Relaxed structures: SrPbSn2O6

A uniaxial stress strained SrPbSn2O6 along [110]. Positive strain is tensile. The atoms and the rest of the lattice relaxed, so that the only stress is the imposed one.

SrPbSn2O6 (I-42m), unstable to distortion according to a learned potential, relaxed in PBE (VASP):
{"group": "I-42m", "cell": {"a": 5.756, "c": 8.379}, "sites": [["O", "4c", 0, 0.5, 0], ["O", "8i", 0.195, 0.195, 0.2527], ["Pb", "2a", 0, 0, 0], ["Sn", "4d", 0, 0.5, 0.25], ["Sr", "2b", 0, 0, 0.5]]}

SrPbSn2O6 (I-42m), -0.5% uniaxial strain along [110], relaxed in PBE (VASP):
{"group": "Fmm2", "cell": {"a": 8.099, "b": 8.148, "c": 8.392}, "sites": [["O", "8b", 0.25, 0.25, 0.5], ["O", "8c", 0, 0.1942, 0.7471], ["O", "8d", 0.1947, 0, 0.2525], ["Pb", "4a", 0, 0, 0.0004], ["Sn", "8b", 0.25, 0.25, 0.2501], ["Sr", "4a", 0, 0, 0.5003]]}

SrPbSn2O6 (I-42m), -1% uniaxial strain along [110], relaxed in PBE (VASP):
{"group": "Fmm2", "cell": {"a": 8.058, "b": 8.157, "c": 8.405}, "sites": [["O", "8b", 0.25, 0.25, 0.5], ["O", "8c", 0, 0.1934, 0.7468], ["O", "8d", 0.1944, 0, 0.2524], ["Pb", "4a", 0, 0, 0.0007], ["Sn", "8b", 0.25, 0.25, 0.2501], ["Sr", "4a", 0, 0, 0.5007]]}

SrPbSn2O6 (I-42m), -1.5% uniaxial strain along [110], relaxed in PBE (VASP):
{"group": "Fmm2", "cell": {"a": 8.018, "b": 8.166, "c": 8.419}, "sites": [["O", "8b", 0.25, 0.25, 0.4999], ["O", "8c", 0, 0.1926, 0.7465], ["O", "8d", 0.1941, 0, 0.2523], ["Pb", "4a", 0, 0, 0.001], ["Sn", "8b", 0.25, 0.25, 0.2502], ["Sr", "4a", 0, 0, 0.501]]}

SrPbSn2O6 (I-42m), -1.5% uniaxial strain along [110], other dimensions held, relaxed in PBE (VASP):
{"group": "Fmm2", "cell": {"a": 8.018, "b": 8.14, "c": 8.379}, "sites": [["O", "8b", 0.25, 0.25, 0.5], ["O", "8c", 0, 0.1929, 0.7467], ["O", "8d", 0.1943, 0, 0.2525], ["Pb", "4a", 0, 0, 0.0006], ["Sn", "8b", 0.25, 0.25, 0.2501], ["Sr", "4a", 0, 0, 0.5008]]}
